Monoclinic Nb4Te5S3 from first principles

Nb4Te5S3 was built from WS2 (P63/mmc) by replacing 62.5% of the S by Te in an ordered pattern, then replacing W by Nb.

We optimised the atoms and lattice with plane-wave r2SCAN+rVV10 in our DFT code, keeping the symmetry. We then ran the hybrid HSE06 (our DFT code) on the result. For comparison we relaxed it with rVV10 (our DFT code).

Computing times, on virtual CPUs of a shared AMD EPYC server
Method | k-points | One run
r2SCAN+rVV10 (our DFT code) | 8×5×8 | 2.4 min on 4 CPUs
r2SCAN+rVV10 (VASP) | 8×5×8 | not given
rVV10 (our DFT code) | 8×5×8 | 3 min on 4 CPUs
r2SCAN (our DFT code) | 8×5×8 | 1.8 min on 2 CPUs
HSE06 (our DFT code) | 8×5×8 | 4.2 min on 16 CPUs
One run is the wall time to compute the 12-atom cell from scratch, at fixed geometry with those k-points, plus any analysis of its bands, orbitals and charges, which differs between methods.

The formation energy's elemental references include the S8 molecule. HSE06 tends to make a metal's bands too wide and its moments too large, so a GGA is often nearer to measurement. The density of states is a broadened average over interpolated bands, and can be 20% or more from the value at the Fermi level itself.

Monoclinic, Cm (No. 8), with a = 27.460 Å, b = 3.548 Å, c = 6.117 Å, β = 95.8°
Te 2a (0.2019, 0, 0.437), 2a (0.2998, 0, 0.059), 2a (0.4333, 0, 0.122), 2a (0.9411, 0, 0.621), 2a (0.5594, 0, 0.875)
S 2a (0.6794, 0, 0.930), 2a (0.8149, 0, 0.579), 2a (0.0771, 0, 0.380)
Nb 2a (0.3677, 0, 0.739), 2a (0.8663, 0, 0.280), 2a (0.1297, 0, 0.730), 2a (0.6294, 0, 0.248)

Formation energy (eV/atom): r2SCAN+rVV10 gives −0.817, rVV10 gives −0.672
Volume per atom (Å³): r2SCAN+rVV10 gives 24.70, rVV10 gives 25.31
Density of states within 0.4 eV of E_F (states/eV per atom): r2SCAN+rVV10 gives 0.65, HSE06 gives 0.50, rVV10 gives 0.75

It has no band gap in r2SCAN+rVV10, and the states at the Fermi level are mainly Nb d. It has none in HSE06 either.